Monoclinic Pb4Sn4S4TeSe3 from first principles

This crystal was built from PbSnSSe (R-3m; itself made from PbSnS2 by substitution) by replacing 25% of the Se by Te in an ordered pattern.

Structure relaxed by r2SCAN in the program VASP. Also run on that structure: the hybrid HSE06 (VASP). Relaxed separately: PBEsol (GPAW).

Computing times, on virtual CPUs of a shared Intel Xeon server
Method | k-points | One run
r2SCAN (VASP) | 6×4×6 | not given
PBEsol (GPAW) | 6×4×6 | 13 min on 8 CPUs
r2SCAN+rVV10 (VASP) | 6×4×6 | not given
HSE06 (VASP) | 3×2×3 | not given
One run is the wall time to compute the 16-atom cell from scratch, at fixed geometry with those k-points, plus any analysis of its bands, orbitals and charges, which differs between methods.

Spin-orbit coupling is left out of the properties listed below, though the crystal holds Pb and Te. The formation energy's elemental references include the S8 molecule.

The crystal is monoclinic, Cm (No. 8), with a = 27.849 Å, b = 4.267 Å, c = 7.595 Å, β = 94.6°. Its sites are S 2a (0.1893, 0, 0.055), 2a (0.6888, 0, 0.530), 2a (0.3119, 0, 0.427), 2a (0.8096, 0, 0.908); Te 2a (0.0662, 0, 0.679); Se 2a (0.5671, 0, 0.173), 2a (0.4330, 0, 0.802), 2a (0.9289, 0, 0.293); Sn 2a (0.3691, 0, 0.151), 2a (0.8705, 0, 0.650), 2a (0.1347, 0, 0.380), 2a (0.6322, 0, 0.911); Pb 2a (0.0003, 0, 0.015), 2a (0.4953, 0, 0.507), 2a (0.2505, 0, 0.758), 2a (0.7526, 0, 0.263).

Band gap (eV): r2SCAN gives 0.39, HSE06 gives 0.53, PBEsol gives 0.00
Formation energy (eV/atom): r2SCAN gives −0.507, PBEsol gives −0.465
Volume per atom (Å³): r2SCAN gives 28.12, PBEsol gives 26.38
Harmonic-mean electron mass (m_e): r2SCAN gives 0.153

In r2SCAN the gap is direct in this ordered cell; the valence edge is mainly Sn s, Se p and S p; the conduction edge is mainly Sn p and Pb p.

At 0 K, the machine-learned potential PET-OMat-S finds almost no stiffness against one strain.